Relaxed structures: Ni

In pure Ni, a fraction x of the Ni atoms was replaced by Pd. Every composition used one cell of 4 atoms, and the atoms and the lattice relaxed.

NiPd (P4/mmm), spin-polarized, relaxed in PBEsol (VASP):
{"group": "P4/mmm", "cell": {"a": 2.664, "c": 3.551}, "sites": [["Ni", "1d", 0.5, 0.5, 0.5], ["Pd", "1a", 0, 0, 0]]}

NiPd (P4/mmm), spin-polarized, relaxed in revTPSS (VASP):
{"group": "P4/mmm", "cell": {"a": 2.67, "c": 3.546}, "sites": [["Ni", "1d", 0.5, 0.5, 0.5], ["Pd", "1a", 0, 0, 0]]}

Pd (Fm-3m), relaxed in revTPSS (VASP):
{"group": "Fm-3m", "cell": {"a": 3.878}, "sites": [["Pd", "4a", 0, 0, 0]]}
